Relaxed structures: ScSbSe2Te

Sheets with different numbers of (0001) layers were taken from layered ScSbSe2Te, stacked as in the bulk. Indices refer to the conventional cell of the ordered crystal (R3m). Each sheet stands free in vacuum, and its atoms and in-plane lattice relaxed.

A sheet of ScSbSe2Te (R3m), 1 layer, relaxed in PBE+D3(BJ) (VASP):
5
Lattice="3.9895 0 0 -1.9947 3.455 0 0 0 19.7999" pbc="T T F"
Se 0 2.303 6.514
Sb 1.995 1.152 8.059
Se 0 0 10.009
Sc 0 2.303 11.66
Te 1.995 1.152 13.288

A sheet of ScSbSe2Te (R3m), 2 layers, relaxed in PBE+D3(BJ) (VASP):
10
Lattice="3.9882 0 0 -1.9941 3.4539 0 0 0 29.3396" pbc="T T F"
Se 0 2.303 6.478
Sb 1.994 1.151 8.018
Se 0 0 9.974
Sc 0 2.303 11.607
Te 1.994 1.151 13.243
Se 0 0 16.093
Sb 0 2.303 17.637
Se 1.994 1.151 19.596
Sc 0 0 21.236
Te 0 2.303 22.873

A sheet of ScSbSe2Te (R3m), 3 layers, relaxed in PBE+D3(BJ) (VASP):
15
Lattice="3.9842 0 0 -1.9921 3.4504 0 0 0 38.8794" pbc="T T F"
Se 0 2.3 6.462
Sb 1.992 1.15 8.002
Se 0 0 9.959
Sc 0 2.3 11.587
Te 1.992 1.15 13.232
Se 0 0 16.05
Sb 0 2.3 17.587
Se 1.992 1.15 19.573
Sc 0 0 21.183
Te 0 2.3 22.83
Se 1.992 1.15 25.638
Sb 0 0 27.179
Se 0 2.3 29.17
Sc 1.992 1.15 30.786
Te 0 0 32.446
